Trigonal Hf2ZrCB2 from first principles

This crystal was built from Hf2ZrCN2 (P3m1; itself made from HfN by substitution) by replacing N by B.

Method
PBEsol: plane-wave DFT (VASP), gave the structure
PET-OMat-S: machine-learned potential, relaxed for itself

Computing times, on virtual CPUs of a shared server
Method | k-points | One run
PBEsol (VASP) | 14×14×5 | not given
r2SCAN (GPAW) | 14×14×5 | 5 min on 8 CPUs
PET-OMat-S | n/a | under 1 s on 1 CPU
One run is the wall time to compute the 6-atom cell from scratch, at fixed geometry with those k-points, plus any analysis of its bands, orbitals and charges, which differs between methods.

The density of states is a broadened average over interpolated bands, and can be 20% or more from the value at the Fermi level itself. The formation energy's elemental references include diamond-cubic C.

Properties
Method | Formation energy (eV/atom) | Volume per atom (Å³) | Bulk modulus (GPa) | Density of states within 0.4 eV of E_F (states/eV per atom)
PBEsol | −0.619 | 13.37 | n/a | 0.41
PET-OMat-S | −0.597 | 13.74 | 181 | n/a

It has no band gap in PBEsol, and the states at the Fermi level are mainly Hf d and B p.

Stability
At 0 K, PET-OMat-S finds no imaginary vibration in a supercell of 24 atoms.

Structure
The crystal is trigonal (P3m1). Its primitive cell in POSCAR format:
Hf2ZrCB2
1.0
1.6723 -2.8965 0
-3.3445 0 0
0 0 -8.2828
C B Zr Hf
1 2 1 2
Direct
0 0 0.5035
0.3333 0.6667 0.1629
0.6667 0.3333 0.834
0.6667 0.3333 0.345
0 0 0.9979
0.3333 0.6667 0.6566